Relaxed structures: Hf4FeZn3

In Hf4FeZn3, the spins of the Fe atoms were started parallel, alternating in sign from one plane of Fe to the next, or absent. The atoms, the lattice and the sizes of the moments relaxed in each state.

Hf4FeZn3 (P4/mmm), spins ferromagnetic, relaxed in r2SCAN (our DFT code):
{"group": "P4/mmm", "cell": {"a": 3.249, "c": 13.065}, "sites": [["Fe", "1c", 0.5, 0.5, 0], ["Hf", "2g", 0, 0, 0.1157], ["Hf", "2g", 0, 0, 0.3725], ["Zn", "1d", 0.5, 0.5, 0.5], ["Zn", "2h", 0.5, 0.5, 0.2453]]}

Hf4FeZn3 (P4/mmm), spins ferromagnetic, relaxed in HSE12s (our DFT code) (doubtful):
{"group": "P4/mmm", "cell": {"a": 3.287, "c": 13.531}, "sites": [["Fe", "1c", 0.5, 0.5, 0], ["Hf", "2g", 0, 0, 0.1256], ["Hf", "2g", 0, 0, 0.3759], ["Zn", "1d", 0.5, 0.5, 0.5], ["Zn", "2h", 0.5, 0.5, 0.2519]]}

Hf4FeZn3 (P4/mmm), spins alternating (001) planes, relaxed in PBEsol (VASP):
{"group": "P4/mmm", "cell": {"a": 3.195, "c": 13.082}, "sites": [["Fe", "1c", 0.5, 0.5, 0], ["Hf", "2g", 0, 0, 0.114], ["Hf", "2g", 0, 0, 0.3716], ["Zn", "1d", 0.5, 0.5, 0.5], ["Zn", "2h", 0.5, 0.5, 0.2442]]}

Hf4FeZn3 (P4/mmm), spins alternating (001) planes, relaxed in r2SCAN (our DFT code):
{"group": "P4/mmm", "cell": {"a": 3.243, "c": 13.123}, "sites": [["Fe", "1c", 0.5, 0.5, 0], ["Hf", "2g", 0, 0, 0.1151], ["Hf", "2g", 0, 0, 0.3723], ["Zn", "1d", 0.5, 0.5, 0.5], ["Zn", "2h", 0.5, 0.5, 0.2451]]}

Hf4FeZn3 (started in P4/mmm), spins alternating (100) planes, relaxed in PBEsol (VASP):
{"group": "Pmmm", "cell": {"a": 3.181, "b": 3.196, "c": 13.106}, "sites": [["Fe", "1f", 0.5, 0.5, 0], ["Hf", "2q", 0, 0, 0.1142], ["Hf", "2q", 0, 0, 0.3716], ["Zn", "1h", 0.5, 0.5, 0.5], ["Zn", "2t", 0.5, 0.5, 0.2443]]}

Hf4FeZn3 (P4/mmm), spins alternating (110) planes, relaxed in PBEsol (VASP):
{"group": "P4/mmm", "cell": {"a": 3.177, "c": 13.194}, "sites": [["Fe", "1c", 0.5, 0.5, 0], ["Hf", "2g", 0, 0, 0.1139], ["Hf", "2g", 0, 0, 0.3714], ["Zn", "1d", 0.5, 0.5, 0.5], ["Zn", "2h", 0.5, 0.5, 0.2439]]}

Hf4FeZn3 (P4/mmm), no spin, relaxed in PBEsol (VASP):
{"group": "P4/mmm", "cell": {"a": 3.186, "c": 13.113}, "sites": [["Fe", "1c", 0.5, 0.5, 0], ["Hf", "2g", 0, 0, 0.1144], ["Hf", "2g", 0, 0, 0.3716], ["Zn", "1d", 0.5, 0.5, 0.5], ["Zn", "2h", 0.5, 0.5, 0.2442]]}

Hf4FeZn3 (P4/mmm), no spin, relaxed in r2SCAN (our DFT code):
{"group": "P4/mmm", "cell": {"a": 3.207, "c": 13.243}, "sites": [["Fe", "1c", 0.5, 0.5, 0], ["Hf", "2g", 0, 0, 0.1158], ["Hf", "2g", 0, 0, 0.3719], ["Zn", "1d", 0.5, 0.5, 0.5], ["Zn", "2h", 0.5, 0.5, 0.2448]]}

Hf4FeZn3 (P4/mmm), no spin, relaxed in HSE12s (our DFT code):
{"group": "P4/mmm", "cell": {"a": 3.23, "c": 13.389}, "sites": [["Fe", "1c", 0.5, 0.5, 0], ["Hf", "2g", 0, 0, 0.1161], ["Hf", "2g", 0, 0, 0.3712], ["Zn", "1d", 0.5, 0.5, 0.5], ["Zn", "2h", 0.5, 0.5, 0.2439]]}
